Crystal record: Ni2PBr (P-4m2)

Ni2PBr was derived from Ni2AsBr (P-4m2; itself made from PtS by substitution) by replacing As by P.

The geometry is from PBEsol (our DFT code, 420 eV cutoff) under symmetry constraints. Single-point runs followed with the hybrid HSE06 (our DFT code). Values from the machine-learned potential PET-OMat-S and PBE (VASP) follow a separate relaxation.

Computing times, on virtual CPUs of a shared Intel Xeon (Granite Rapids) server
Method | k-points | One run
PBEsol (our DFT code) | 11×11×5 | 45 s on 1 CPU
PBE (VASP) | 11×11×5 | not given
r2SCAN (VASP) | 11×11×5 | not given
HSE06 (our DFT code) | 6×6×3 | 3 min on 1 CPU
PET-OMat-S | n/a | 1.7 s on 1 CPU
One run is the wall time to compute the 4-atom cell from scratch, at fixed geometry with those k-points, plus any analysis of its bands, orbitals and charges, which differs between methods.

The properties listed below are for a state with no moment on Ni. The formation energy's elemental references include the Br2 molecule and orthorhombic P.

Property | PBEsol | HSE06 | PET-OMat-S | PBE
Band gap (eV) | 0.00 | 0.95 | n/a | 0.00
Formation energy (eV/atom) | −0.112 | n/a | −0.106 | −0.100
Volume per atom (Å³) | 16.70 | n/a | 17.53 | 17.73
Bulk modulus (GPa) | n/a | n/a | 69 | n/a
Highest TO phonon at Γ (cm⁻¹) | 469 | n/a | 460 | n/a

It has no band gap in PBEsol.

At 0 K, PBEsol finds no imaginary vibration at the zone centre, though PET-OMat-S finds it unstable, with imaginary vibration in a supercell of 16 atoms (down to 50i cm⁻¹).

The crystal is tetragonal (P-4m2). Its primitive cell in extended XYZ format, in Å:
4
Lattice="3.1905 0 0 0 0 -3.1905 0 6.5621 0" pbc="T T T"
Ni 1.595 1.448 0
Ni 0 5.114 -1.595
P 0 0 0
Br 0 3.281 0

Ni has 2 Br at 2.43 and 2 P at 2.15 Å.